Relaxed structures: SiC

A uniaxial stress strained SiC along [0001]. Positive strain is tensile. The atoms and the rest of the lattice relaxed, so that the only stress is the imposed one.

SiC (R3m), -0.5% uniaxial strain along [0001], relaxed in PBEsol (VASP):
{"group": "R3m", "cell": {"a": 3.082, "c": 37.609}, "sites": [["C", "3a", 0, 0, 0.1334], ["C", "3a", 0, 0, 0.4002], ["C", "3a", 0, 0, 0.6001], ["C", "3a", 0, 0, 0.8666], ["C", "3a", 0, 0, 0], ["Si", "3a", 0, 0, 0.0833], ["Si", "3a", 0, 0, 0.35], ["Si", "3a", 0, 0, 0.5499], ["Si", "3a", 0, 0, 0.8166], ["Si", "3a", 0, 0, 0.9499]]}

SiC (R3m), +0.5% uniaxial strain along [0001], relaxed in PBEsol (VASP):
{"group": "R3m", "cell": {"a": 3.079, "c": 37.987}, "sites": [["C", "3a", 0, 0, 0.0001], ["C", "3a", 0, 0, 0.1334], ["C", "3a", 0, 0, 0.3999], ["C", "3a", 0, 0, 0.5999], ["C", "3a", 0, 0, 0.8667], ["Si", "3a", 0, 0, 0.05], ["Si", "3a", 0, 0, 0.1834], ["Si", "3a", 0, 0, 0.45], ["Si", "3a", 0, 0, 0.65], ["Si", "3a", 0, 0, 0.9166]]}

SiC (R3m), +1% uniaxial strain along [0001], relaxed in PBEsol (VASP):
{"group": "R3m", "cell": {"a": 3.077, "c": 38.176}, "sites": [["C", "3a", 0, 0, 0.1333], ["C", "3a", 0, 0, 0.4001], ["C", "3a", 0, 0, 0.6], ["C", "3a", 0, 0, 0.8665], ["C", "3a", 0, 0, 0.9999], ["Si", "3a", 0, 0, 0.0834], ["Si", "3a", 0, 0, 0.3501], ["Si", "3a", 0, 0, 0.55], ["Si", "3a", 0, 0, 0.8167], ["Si", "3a", 0, 0, 0.95]]}

SiC (R3m), +1% uniaxial strain along [0001], other dimensions held, relaxed in PBEsol (VASP):
{"group": "R3m", "cell": {"a": 3.08, "c": 38.176}, "sites": [["C", "3a", 0, 0, 0.1333], ["C", "3a", 0, 0, 0.4001], ["C", "3a", 0, 0, 0.6], ["C", "3a", 0, 0, 0.8665], ["C", "3a", 0, 0, 0.9999], ["Si", "3a", 0, 0, 0.0834], ["Si", "3a", 0, 0, 0.3501], ["Si", "3a", 0, 0, 0.55], ["Si", "3a", 0, 0, 0.8167], ["Si", "3a", 0, 0, 0.95]]}
